Relaxed structures: Cd2HgZnTe4

In Cd2HgZnTe4, one Hg atom in 4 was replaced by Cu, In or Bi. All runs used one cell of 32 atoms, in which the atoms and the lattice relaxed.

Cd2HgZnTe4 (Pm), relaxed in r2SCAN:
{"group": "Pm", "cell": {"a": 7.48, "b": 4.54, "c": 7.9, "beta": 90.06}, "sites": [["Cd", "1a", 0.5009, 0, 0.1666], ["Cd", "1b", 0.0004, 0.5, 0.3388], ["Hg", "1a", 0.9924, 0, 0.826], ["Te", "1a", 0.1223, 0, 0.1639], ["Te", "1a", 0.6138, 0, 0.8202], ["Te", "1b", 0.1461, 0.5, 0.6677], ["Te", "1b", 0.6218, 0.5, 0.3498], ["Zn", "1b", 0.5022, 0.5, 0.667]]}

Cd2HgZnTe4 (Pm), relaxed in PBEsol:
{"group": "Pm", "cell": {"a": 7.404, "b": 4.498, "c": 7.822, "beta": 90.03}, "sites": [["Cd", "1a", 0.5012, 0, 0.1666], ["Cd", "1b", 0.0002, 0.5, 0.3384], ["Hg", "1a", 0.993, 0, 0.8262], ["Te", "1a", 0.1224, 0, 0.1639], ["Te", "1a", 0.6139, 0, 0.8205], ["Te", "1b", 0.1453, 0.5, 0.6675], ["Te", "1b", 0.6216, 0.5, 0.3495], ["Zn", "1b", 0.5023, 0.5, 0.6675]]}

Cd2HgZnTe4 (Pm), relaxed in HSE06:
{"group": "Pm", "cell": {"a": 7.483, "b": 4.553, "c": 7.911, "beta": 90.05}, "sites": [["Cd", "1a", 0.501, 0, 0.166], ["Cd", "1b", 0.0002, 0.5, 0.3383], ["Hg", "1a", 0.9943, 0, 0.8273], ["Te", "1a", 0.1222, 0, 0.1643], ["Te", "1a", 0.6157, 0, 0.8207], ["Te", "1b", 0.1435, 0.5, 0.6682], ["Te", "1b", 0.6214, 0.5, 0.3482], ["Zn", "1b", 0.5019, 0.5, 0.667]]}

Cu substituting for Hg in Cd2HgZnTe4 (Pm), 1 in 4, relaxed in r2SCAN:
32
Lattice="-7.4213 0 7.8556 7.4307 0 7.8644 -7.426 8.9778 -0.0044" pbc="T T T"
Hg -0.069 0 1.362
Te -2.871 4.483 1.414
Zn -3.768 2.234 2.602
Te -6.318 6.737 2.628
Zn -3.644 6.79 2.582
Te -2.816 2.233 5.086
Te -10.242 6.744 5.081
Te -2.813 6.748 5.108
Cd 0.015 2.191 5.229
Cd -7.411 6.786 5.224
Cd -3.701 4.482 6.547
Cd -3.646 0 6.629
Cd 3.632 0 6.552
Te -6.531 4.475 6.564
Te 0.895 4.503 6.569
Te 0.821 0 6.777
Cu -0.02 0 9.215
Te -2.635 0 9.274
Te 4.556 0 9.26
Hg -0.023 4.441 9.268
Hg -7.449 4.537 9.264
Te -2.866 4.495 9.274
Te 1.01 2.062 10.376
Zn -3.639 2.188 10.442
Te -6.416 6.916 10.372
Te -6.313 2.241 10.488
Zn -3.763 6.743 10.463
Te -2.809 2.23 12.968
Cd 0.021 2.22 12.999
Cd -7.405 6.758 12.995
Te 0.952 0 14.448
Cd -3.696 4.496 14.407

Cu substituting for Hg in Cd2HgZnTe4 (Pm), 1 in 4, relaxed in PBEsol:
32
Lattice="-7.3468 0 7.7739 7.354 0 7.7807 -7.3504 8.8936 -0.0034" pbc="T T T"
Hg -0.065 0 1.347
Te -2.84 4.441 1.4
Zn -3.734 2.215 2.574
Te -6.258 6.673 2.604
Zn -3.608 6.727 2.55
Te -2.786 2.212 5.036
Te -10.136 6.681 5.032
Te -2.785 6.685 5.057
Cd 0.016 2.168 5.179
Cd -7.334 6.725 5.175
Cd 3.595 0 6.484
Te -6.463 4.432 6.496
Cd -3.661 4.439 6.48
Te 0.887 4.462 6.499
Cd -3.608 0 6.557
Te 0.812 0 6.716
Cu -0.029 0 9.121
Te -2.601 0 9.174
Te 4.507 0 9.162
Hg -0.02 4.402 9.168
Hg -7.371 4.492 9.164
Te -2.836 4.452 9.178
Te 0.989 2.038 10.261
Zn -3.604 2.167 10.328
Te -6.361 6.856 10.258
Te -6.254 2.22 10.381
Zn -3.73 6.678 10.351
Te -2.782 2.209 12.834
Cd 0.018 2.2 12.86
Cd -7.332 6.693 12.857
Te 0.942 0 14.293
Cd -3.657 4.454 14.257

Cu substituting for Hg in Cd2HgZnTe4 (Pm), 1 in 4, relaxed in HSE06:
32
Lattice="-7.4417 0 7.8614 7.4526 0 7.8717 -7.4471 8.9986 -0.0052" pbc="T T T"
Hg -0.059 0 1.356
Te -2.861 4.498 1.412
Zn -3.773 2.245 2.61
Te -6.358 6.747 2.623
Zn -3.67 6.806 2.583
Te -2.819 2.239 5.108
Te -10.266 6.76 5.103
Te -2.822 6.762 5.12
Cd 0.014 2.195 5.239
Cd -7.433 6.804 5.234
Cd -3.67 0 6.633
Cd 3.654 0 6.565
Te -6.541 4.486 6.565
Cd -3.709 4.493 6.558
Te 0.906 4.513 6.571
Te 0.845 0 6.768
Cu -0.033 0 9.221
Te -2.664 0 9.276
Te 4.587 0 9.27
Hg -0.015 4.445 9.259
Te -2.856 4.501 9.279
Hg -7.462 4.553 9.254
Te 1.017 2.083 10.387
Zn -3.665 2.193 10.45
Te -6.431 6.916 10.382
Te -6.352 2.252 10.49
Zn -3.768 6.754 10.477
Te -2.816 2.237 12.986
Cd 0.015 2.23 13.009
Cd -7.432 6.769 13.004
Cd -3.703 4.505 14.424
Te 0.948 0 14.452

In substituting for Hg in Cd2HgZnTe4 (Pm), 1 in 4, relaxed in r2SCAN:
32
Lattice="-7.4724 0 7.9339 7.4826 0 7.9436 -7.4775 9.1375 -0.0048" pbc="T T T"
Hg -0.033 0 1.393
Te -2.91 4.558 1.435
Zn -3.716 2.273 2.64
Zn -3.713 6.828 2.662
Te -6.381 6.857 2.652
Te -2.842 2.289 5.161
Cd -0.017 2.318 5.237
Te -10.32 6.849 5.156
Cd -7.494 6.819 5.232
Te -2.831 6.856 5.174
Cd -3.709 0 6.605
Te 0.914 0 6.593
Cd 3.782 0 6.636
Te -6.553 4.559 6.602
Cd -3.711 4.57 6.624
Te 0.924 4.578 6.607
In 0.029 0 9.316
Hg -7.541 4.493 9.258
Hg -0.064 4.644 9.263
Te -2.882 0 9.378
Te 4.586 0 9.381
Te -2.905 4.58 9.374
Te -6.376 2.281 10.591
Zn -3.708 2.309 10.6
Te 1.079 2.336 10.585
Te -6.399 6.801 10.58
Zn -3.711 6.864 10.579
Te -2.826 2.282 13.113
Cd 0.005 2.265 13.208
Cd -7.473 6.872 13.203
Te 0.936 0 14.579
Cd -3.706 4.567 14.563

In substituting for Hg in Cd2HgZnTe4 (Pm), 1 in 4, relaxed in PBEsol:
32
Lattice="-7.3956 0 7.8611 7.4022 0 7.8673 -7.3989 9.0517 -0.0031" pbc="T T T"
Hg -0.027 0 1.374
Te -2.877 4.516 1.42
Zn -3.673 2.253 2.615
Te -6.327 6.788 2.625
Zn -3.68 6.764 2.635
Te -2.814 2.268 5.118
Te -10.213 6.784 5.115
Te -2.806 6.792 5.129
Cd -0.017 2.297 5.189
Cd -7.416 6.754 5.185
Cd -3.666 0 6.547
Te 0.906 0 6.518
Te -6.483 4.515 6.54
Te 0.916 4.537 6.544
Cd 3.741 0 6.575
Cd -3.67 4.528 6.565
In 0.026 0 9.225
Hg -7.458 4.466 9.169
Hg -0.059 4.586 9.172
Te -2.867 0 9.293
Te 4.541 0 9.29
Te -2.874 4.536 9.284
Te -6.323 2.264 10.489
Zn -3.677 2.288 10.499
Te 1.065 2.322 10.494
Te -6.334 6.73 10.491
Zn -3.67 6.799 10.479
Te -2.803 2.26 12.994
Cd -0.001 2.242 13.087
Cd -7.4 6.81 13.084
Te 0.925 0 14.442
Cd -3.666 4.524 14.429

In substituting for Hg in Cd2HgZnTe4 (Pm), 1 in 4, relaxed in HSE06:
32
Lattice="-7.538 0 7.9183 7.5482 0 7.9279 -7.5431 9.1282 -0.0048" pbc="T T T"
Hg -0.029 0 1.376
Te -2.902 4.573 1.421
Te -6.479 6.833 2.62
Zn -3.711 2.291 2.653
Zn -3.801 6.83 2.652
Te -2.843 2.275 5.186
Cd -0.005 2.294 5.233
Cd -7.548 6.834 5.228
Te -2.844 6.835 5.159
Te -10.386 6.854 5.181
Cd -3.811 0 6.596
Te 0.976 0 6.568
Cd 3.832 0 6.604
Te -6.605 4.569 6.607
Cd -3.763 4.564 6.608
Te 0.938 4.559 6.612
In -0.024 0 9.296
Hg -7.605 4.553 9.258
Te -2.897 4.555 9.344
Hg -0.061 4.575 9.263
Te -2.994 0 9.351
Te 4.663 0 9.353
Te -6.474 2.296 10.543
Zn -3.796 2.299 10.575
Te 1.147 2.334 10.576
Te -6.396 6.794 10.572
Zn -3.706 6.837 10.576
Te -2.838 2.293 13.082
Cd 0.002 2.294 13.166
Cd -7.541 6.834 13.162
Te 0.903 0 14.53
Cd -3.758 4.564 14.531

Bi substituting for Hg in Cd2HgZnTe4 (Pm), 1 in 4, relaxed in r2SCAN:
32
Lattice="-7.5632 0 7.951 7.5712 0 7.9586 -7.5672 9.128 -0.0038" pbc="T T T"
Hg -0.097 0 1.408
Te -2.941 4.597 1.43
Te -6.519 6.827 2.635
Zn -3.848 6.875 2.632
Zn -3.673 2.313 2.677
Te -2.871 6.815 5.139
Te -2.869 2.265 5.215
Cd -0.043 2.331 5.232
Cd -7.61 6.797 5.228
Te -10.436 6.863 5.211
Te 1.065 0 6.42
Cd 3.926 0 6.599
Te -6.63 4.575 6.642
Cd -3.775 4.567 6.636
Te 0.937 4.553 6.646
Cd -3.863 0 6.662
Bi 0.321 0 9.334
Hg -7.682 4.523 9.268
Hg -0.115 4.605 9.271
Te -3.047 0 9.39
Te 4.603 0 9.393
Te -2.937 4.531 9.384
Te -6.515 2.301 10.59
Zn -3.844 2.253 10.587
Zn -3.669 6.815 10.632
Te 1.222 2.476 10.72
Te -6.345 6.652 10.716
Te -2.867 2.313 13.094
Cd -0.041 2.294 13.264
Cd -7.608 6.834 13.26
Te 0.866 0 14.604
Cd -3.771 4.561 14.591

Bi substituting for Hg in Cd2HgZnTe4 (Pm), 1 in 4, relaxed in PBEsol:
32
Lattice="-7.4743 0 7.8819 7.4785 0 7.8859 -7.4764 9.045 -0.002" pbc="T T T"
Hg -0.089 0 1.386
Te -2.905 4.556 1.417
Zn -3.618 2.289 2.649
Te -6.452 6.765 2.614
Zn -3.806 6.802 2.611
Te -2.844 6.751 5.097
Te -2.841 2.246 5.174
Cd -0.043 2.307 5.189
Cd -7.519 6.738 5.187
Te -10.317 6.799 5.172
Te 1.054 0 6.361
Cd 3.885 0 6.54
Cd -3.81 0 6.602
Te -6.555 4.53 6.576
Cd -3.73 4.525 6.583
Te 0.922 4.515 6.578
Hg -7.577 4.497 9.182
Hg -0.101 4.548 9.184
Te -3.01 0 9.312
Bi 0.284 0 9.251
Te 4.547 0 9.304
Te -2.903 4.489 9.301
Zn -3.804 2.243 10.495
Te -6.45 2.28 10.497
Zn -3.616 6.756 10.533
Te 1.205 2.456 10.629
Te -6.271 6.589 10.627
Te -2.842 2.294 12.981
Cd -0.046 2.267 13.144
Cd -7.522 6.778 13.142
Te 0.854 0 14.476
Cd -3.728 4.52 14.467

Bi substituting for Hg in Cd2HgZnTe4 (Pm), 1 in 4, relaxed in HSE06:
32
Lattice="-7.5461 0 7.9583 7.5428 0 7.9551 -7.5444 9.1699 0.0016" pbc="T T T"
Hg -0.209 0 1.397
Te -2.92 4.623 1.423
Te -6.513 6.897 2.607
Zn -3.817 6.938 2.621
Zn -3.701 2.361 2.698
Te -2.869 2.273 5.235
Cd -0.044 2.359 5.209
Cd -7.588 6.811 5.211
Te -2.865 6.845 5.157
Te -10.413 6.896 5.236
Te 1.034 0 6.363
Cd 3.872 0 6.564
Cd -3.77 4.587 6.637
Cd -3.833 0 6.707
Te -6.621 4.604 6.66
Te 0.923 4.566 6.659
Bi 0.517 0 9.315
Hg -7.657 4.515 9.284
Hg -0.112 4.655 9.282
Te -2.931 0 9.396
Te 4.486 0 9.387
Te -2.922 4.547 9.38
Zn -3.818 2.232 10.578
Te -6.514 2.273 10.564
Te 1.175 2.542 10.742
Te -6.369 6.628 10.744
Zn -3.703 6.809 10.654
Te -2.867 2.325 13.114
Cd -0.041 2.298 13.292
Cd -7.586 6.871 13.294
Te 0.861 0 14.631
Cd -3.771 4.583 14.593
